Relaxed structures: Fe2Co2Ni

In Fe2Co2Ni, every Co atom was replaced by Mn, Ru or Pt. Each began in the structure of Fe2Co2Ni, and the atoms and the lattice relaxed within its symmetry.

Fe2Pt2Ni (I4mm), held on the lattice of Fe2Co2Ni, spin-polarized, relaxed in PBEsol (VASP):
{"group": "I4mm", "cell": {"a": 2.809, "c": 13.732}, "sites": [["Fe", "2a", 0, 0, 0.1994], ["Fe", "2a", 0, 0, 0.7835], ["Ni", "2a", 0, 0, 0.6156], ["Pt", "2a", 0, 0, 0.014], ["Pt", "2a", 0, 0, 0.3875]]}
